Relaxed structures: CaZn2P2

Biaxial strain was applied to CaZn2P2 in the (0001) plane. Positive strain is tensile. The atoms and the rest of the lattice relaxed, so that the only stress is the imposed one.

CaZn2P2 (P-3m1), -3% biaxial strain in the (0001) plane, relaxed in PBEsol (VASP):
{"group": "P-3m1", "cell": {"a": 3.867, "c": 6.846}, "sites": [["Ca", "1a", 0, 0, 0], ["P", "2d", "1/3", "2/3", 0.2613], ["Zn", "2d", "1/3", "2/3", 0.6292]]}

CaZn2P2 (P-3m1), -1.5% biaxial strain in the (0001) plane, relaxed in PBEsol (VASP):
{"group": "P-3m1", "cell": {"a": 3.927, "c": 6.79}, "sites": [["Ca", "1a", 0, 0, 0], ["P", "2d", "1/3", "2/3", 0.2615], ["Zn", "2d", "1/3", "2/3", 0.6313]]}

CaZn2P2 (P-3m1), +1.5% biaxial strain in the (0001) plane, relaxed in PBEsol (VASP):
{"group": "P-3m1", "cell": {"a": 4.046, "c": 6.676}, "sites": [["Ca", "1a", 0, 0, 0], ["P", "2d", "1/3", "2/3", 0.2614], ["Zn", "2d", "1/3", "2/3", 0.6348]]}

CaZn2P2 (P-3m1), +3% biaxial strain in the (0001) plane, relaxed in PBEsol (VASP):
{"group": "P-3m1", "cell": {"a": 4.106, "c": 6.619}, "sites": [["Ca", "1a", 0, 0, 0], ["P", "2d", "1/3", "2/3", 0.2613], ["Zn", "2d", "1/3", "2/3", 0.6362]]}

CaZn2P2 (P-3m1), +3% biaxial strain in the (0001) plane, other dimensions held, relaxed in PBEsol (VASP):
{"group": "P-3m1", "cell": {"a": 4.106, "c": 6.733}, "sites": [["Ca", "1a", 0, 0, 0], ["P", "2d", "1/3", "2/3", 0.263], ["Zn", "2d", "1/3", "2/3", 0.6349]]}
